Computed properties of Ti6PdSn2 (P-62m)

This crystal was derived from Ti6PtSn2 (P-62m) by replacing Pt by Pd.

Our DFT code relaxed the cell in r2SCAN, with our DFT code's soft PAW datasets, plane waves to 500 eV, Gaussian smearing of 0.1 eV. A copy was also relaxed with the hybrid HSE06 (our DFT code), PBEsol (our DFT code) and the machine-learned potential MACE-MPA-0.

Computing times, on virtual CPUs of a shared AMD EPYC server
Method | k-points | One run
r2SCAN (our DFT code) | 5×5×10 | 39 s on 1 CPU
r2SCAN (VASP) | 5×5×10 | not given
PBEsol (our DFT code) | 5×5×10 | 34 s on 1 CPU
r2SCAN+SOC (our DFT code) | 5×5×10 | 66 s on 2 CPUs
HSE06 (our DFT code) | 5×5×10 | 55 s on 6 CPUs
HSEsol (our DFT code) | 5×5×10 | 56 s on 6 CPUs
MACE-MPA-0 | n/a | under 1 s on 1 CPU
One run is the wall time to compute the 9-atom cell from scratch, at fixed geometry with those k-points, plus any analysis of its bands, orbitals and charges, which differs between methods.

HSE06 tends to make a metal's bands too wide and its moments too large, so a GGA is often nearer to measurement. The density of states is a broadened average over interpolated bands, and can be 20% or more from the value at the Fermi level itself.

The crystal is hexagonal (P-62m). Its primitive cell in extended XYZ format, in Å:
9
Lattice="7.5754 0 0 -3.7877 6.5605 0 0 0 3.2649" pbc="T T T"
Ti 2.972 0 0
Ti 2.302 3.986 0
Ti -1.486 2.574 0
Ti 5.613 0 1.632
Ti 0.981 1.7 1.632
Ti -2.806 4.861 1.632
Sn 0 4.374 1.632
Sn 3.788 2.187 1.632
Pd 0 0 0

At 0 K, MACE-MPA-0 finds no imaginary vibration in a supercell of 36 atoms.

Property | r2SCAN | HSE06 | PBEsol | MACE-MPA-0
Formation energy (eV/atom) | −0.350 | −0.347 | −0.364 | −0.309
Volume per atom (Å³) | 18.03 | 17.79 | 17.60 | 18.00
Bulk modulus (GPa) | n/a | n/a | 129 | 127
Density of states at E_F (states/eV per atom) | 0.88 | 0.63 | 0.96 | n/a
Shear modulus (GPa) | n/a | n/a | 54 | 40
Debye temperature from elasticity (K) | n/a | n/a | 365 | 317
Highest phonon at Γ (cm⁻¹) | n/a | n/a | 271 | 209

It has no band gap in r2SCAN, and the states at the Fermi level are mainly Ti d. It has none in HSE06 or HSEsol either.